Relaxed structures: Ti2Ru3Al3

In Ti2Ru3Al3, one Ru atom in 12 (next to 4 Al, 4 Ru and 4 Ti) was replaced by Pd or Pt. All runs used one cell of 32 atoms, in which the atoms and the lattice relaxed.

Ti2Ru3Al3 (P-4m2), relaxed in PBE (VASP):
{"group": "P-4m2", "cell": {"a": 3.791, "c": 8.145}, "sites": [["Al", "1b", 0.5, 0.5, 0], ["Al", "2g", 0, 0.5, 0.742], ["Ru", "1c", 0.5, 0.5, 0.5], ["Ru", "2g", 0, 0.5, 0.227], ["Ti", "1a", 0, 0, 0], ["Ti", "1d", 0, 0, 0.5]]}

Pd substituting for Ru (next to 4 Al, 4 Ru and 4 Ti) in Ti2Ru3Al3 (P-4m2), 1 in 12, relaxed in PBE (VASP):
{"group": "I-4m2", "cell": {"a": 7.643, "c": 16.119}, "sites": [["Al", "2a", 0, 0, 0], ["Al", "2b", 0, 0, 0.5], ["Al", "4f", 0, 0.5, 0.0015], ["Al", "8i", 0, 0.2488, 0.1309], ["Al", "8i", 0, 0.2504, 0.6269], ["Pd", "2c", 0, 0.5, 0.25], ["Ru", "2d", 0, 0.5, 0.75], ["Ru", "4e", 0, 0, 0.2507], ["Ru", "8i", 0, 0.2478, 0.3871], ["Ru", "8i", 0, 0.2502, 0.8863], ["Ti", "8g", 0.2492, 0.2492, 0], ["Ti", "8h", 0.2406, 0.2594, 0.75]]}

Pt substituting for Ru (next to 4 Al, 4 Ru and 4 Ti) in Ti2Ru3Al3 (P-4m2), 1 in 12, relaxed in PBE (VASP):
{"group": "I-4m2", "cell": {"a": 7.641, "c": 16.113}, "sites": [["Al", "2a", 0, 0, 0], ["Al", "2b", 0, 0, 0.5], ["Al", "4f", 0, 0.5, 0.0008], ["Al", "8i", 0, 0.2505, 0.1308], ["Al", "8i", 0, 0.2513, 0.6272], ["Pt", "2c", 0, 0.5, 0.25], ["Ru", "2d", 0, 0.5, 0.75], ["Ru", "4e", 0, 0, 0.2509], ["Ru", "8i", 0, 0.2476, 0.387], ["Ru", "8i", 0, 0.2493, 0.8861], ["Ti", "8g", 0.2494, 0.2494, 0], ["Ti", "8h", 0.242, 0.258, 0.75]]}
